Relaxed structures: Mn2As

In Mn2As, every As atom was replaced by P or Bi. Each began in the structure of Mn2As, and the atoms and the lattice relaxed within its symmetry.

Mn2As (P4/nmm), spin-polarized, relaxed in AM05 (VASP):
{"group": "P4/nmm", "origin": 2, "cell": {"a": 3.535, "c": 6.244}, "sites": [["As", "2c", 0.25, 0.25, 0.2631], ["Mn", "2a", 0.25, 0.75, 0], ["Mn", "2c", 0.25, 0.25, 0.6472]]}

Mn2Bi (P4/nmm), spin-polarized, not the ground state, relaxed in AM05 (VASP):
{"group": "P4/nmm", "origin": 2, "cell": {"a": 3.96, "c": 6.494}, "sites": [["Bi", "2c", 0.25, 0.25, 0.3016], ["Mn", "2a", 0.25, 0.75, 0], ["Mn", "2c", 0.25, 0.25, 0.7436]]}

Mn2Bi (P4/nmm), spin-polarized, not the ground state, relaxed in HSE06 (our DFT code):
{"group": "P4/nmm", "origin": 2, "cell": {"a": 4.245, "c": 7.414}, "sites": [["Bi", "2c", 0.25, 0.25, 0.2953], ["Mn", "2a", 0.25, 0.75, 0], ["Mn", "2c", 0.25, 0.25, 0.6982]]}

Mn2P (P4/nmm), held on the lattice of Mn2As, spin-polarized, relaxed in r2SCAN (our DFT code):
{"group": "P4/nmm", "origin": 2, "cell": {"a": 3.796, "c": 6.526}, "sites": [["Mn", "2a", 0.25, 0.75, 0], ["Mn", "2c", 0.25, 0.25, 0.6565], ["P", "2c", 0.25, 0.25, 0.2622]]}

Mn2P (P4/nmm), held on the lattice of Mn2As, spin-polarized, relaxed in PBEsol (our DFT code):
{"group": "P4/nmm", "origin": 2, "cell": {"a": 3.543, "c": 6.24}, "sites": [["Mn", "2a", 0.25, 0.75, 0], ["Mn", "2c", 0.25, 0.25, 0.6373], ["P", "2c", 0.25, 0.25, 0.2507]]}

Mn2P (P4/nmm), held on the lattice of Mn2As, spin-polarized, relaxed in HSE06 (our DFT code):
{"group": "P4/nmm", "origin": 2, "cell": {"a": 3.932, "c": 6.893}, "sites": [["Mn", "2a", 0.25, 0.75, 0], ["Mn", "2c", 0.25, 0.25, 0.6542], ["P", "2c", 0.25, 0.25, 0.2693]]}
